Pt3Cd7 (Im-3m)

Pt3Cd7 was derived from Pt3In7 (Im-3m) by replacing In by Cd.

We optimised the atoms and lattice with plane-wave r2SCAN in VASP, keeping the symmetry. For comparison we relaxed it with PBEsol (VASP) and the machine-learned potential PET-OMAD-S.

Computing times, on virtual CPUs of a shared server
Method | k-points | One run
r2SCAN (VASP) | 5×5×5 | 2.3 min on 16 CPUs
PBEsol (VASP) | 5×5×5 | 2.5 min on 2 CPUs
PET-OMAD-S | n/a | under 1 s on 1 CPU
One run is the wall time to compute the 20-atom cell from scratch, at fixed geometry with those k-points, plus any analysis of its bands, orbitals and charges, which differs between methods.

The density of states is a broadened average over interpolated bands, and can be 20% or more from the value at the Fermi level itself.

The crystal is cubic, Im-3m (No. 229), with a = 9.476 Å. Its sites are Cd 12d (0, 1/4, 1/2), 16f (0.159, 0.159, 0.159); Pt 12e (0, 0, 0.348).

Method | Formation energy (eV/atom) | Volume per atom (Å³) | Bulk modulus (GPa) | Density of states within 0.4 eV of E_F (states/eV per atom)
r2SCAN | −0.245 | 21.27 | n/a | 0.37
PBEsol | −0.154 | 20.71 | n/a | 0.39
PET-OMAD-S | −0.186 | 20.60 | 89 | n/a

It has no band gap in r2SCAN.

At 0 K, PET-OMAD-S finds no imaginary vibration at the zone centre.